Relaxed structures: Au2P3

In Au2P3, one Au atom in 12 (2-fold site) was replaced by Cu, Ag or Cd. All runs used one cell of 30 atoms, in which the atoms and the lattice relaxed.

Au2P3 (C2/m), relaxed in PBE (GPAW):
{"group": "C2/m", "cell": {"a": 5.947, "b": 14.639, "c": 4.774, "beta": 108.08}, "sites": [["Au", "4f", 0.25, 0.25, 0.5], ["Au", "4g", 0, 0.1082, 0], ["P", "4i", 0.1837, 0.5, 0.4721], ["P", "8j", 0.1714, 0.3788, 0.1803]]}

Cu substituting for Au (2-fold site) in Au2P3 (C2/m), 1 in 12, relaxed in PBE (GPAW):
{"group": "C2", "cell": {"a": 9.444, "b": 14.656, "c": 8.677, "beta": 103.17}, "sites": [["Au", "2a", 0, 0.5575, 0], ["Au", "4c", 0.0798, 0.915, 0.6711], ["Au", "4c", 0.0836, 0.416, 0.6667], ["Au", "4c", 0.1662, 0.0604, 0.3355], ["Au", "4c", 0.17, 0.2764, 0.3356], ["Au", "4c", 0.2499, 0.42, 0.9993], ["Cu", "2a", 0, 0.7504, 0], ["P", "4c", 0.0455, 0.7848, 0.2634], ["P", "4c", 0.0496, 0.5455, 0.2807], ["P", "4c", 0.0532, 0.6673, 0.632], ["P", "4c", 0.1133, 0.1677, 0.7019], ["P", "4c", 0.1184, 0.0494, 0.0558], ["P", "4c", 0.1186, 0.2906, 0.0553], ["P", "4c", 0.2129, 0.0446, 0.6143], ["P", "4c", 0.2199, 0.2876, 0.616], ["P", "4c", 0.2217, 0.1708, 0.9644]]}

Ag substituting for Au (2-fold site) in Au2P3 (C2/m), 1 in 12, relaxed in PBE (GPAW) (doubtful):
{"group": "C2", "cell": {"a": 9.521, "b": 14.631, "c": 8.735, "beta": 102.96}, "sites": [["Ag", "2a", 0, 0.7695, 0], ["Au", "2a", 0, 0.5582, 0], ["Au", "4c", 0.0829, 0.9164, 0.6659], ["Au", "4c", 0.0837, 0.4169, 0.6665], ["Au", "4c", 0.1653, 0.2747, 0.3315], ["Au", "4c", 0.1672, 0.0589, 0.3336], ["Au", "4c", 0.2499, 0.9173, 0.9998], ["P", "4c", 0.0493, 0.5458, 0.2788], ["P", "4c", 0.0508, 0.7873, 0.2819], ["P", "4c", 0.0512, 0.6669, 0.6307], ["P", "4c", 0.1138, 0.167, 0.7], ["P", "4c", 0.1174, 0.0462, 0.0549], ["P", "4c", 0.1176, 0.2881, 0.0538], ["P", "4c", 0.2155, 0.2881, 0.6094], ["P", "4c", 0.216, 0.0454, 0.6122], ["P", "4c", 0.2178, 0.1674, 0.9625]]}

Cd substituting for Au (2-fold site) in Au2P3 (C2/m), 1 in 12, relaxed in PBE (GPAW):
{"group": "C2", "cell": {"a": 9.568, "b": 14.66, "c": 8.763, "beta": 103.3}, "sites": [["Au", "2a", 0, 0.5548, 0], ["Au", "4c", 0.083, 0.4172, 0.6669], ["Au", "4c", 0.0833, 0.9173, 0.6661], ["Au", "4c", 0.1649, 0.2762, 0.3309], ["Au", "4c", 0.1686, 0.0583, 0.3341], ["Au", "4c", 0.2497, 0.4185, 0.0004], ["Cd", "2a", 0, 0.7626, 0], ["P", "4c", 0.0497, 0.5453, 0.2784], ["P", "4c", 0.0511, 0.7872, 0.2911], ["P", "4c", 0.0527, 0.665, 0.6297], ["P", "4c", 0.1119, 0.1673, 0.6981], ["P", "4c", 0.1183, 0.2898, 0.054], ["P", "4c", 0.1184, 0.0463, 0.0557], ["P", "4c", 0.2123, 0.2884, 0.6084], ["P", "4c", 0.2131, 0.1686, 0.9604], ["P", "4c", 0.2149, 0.0458, 0.6123]]}
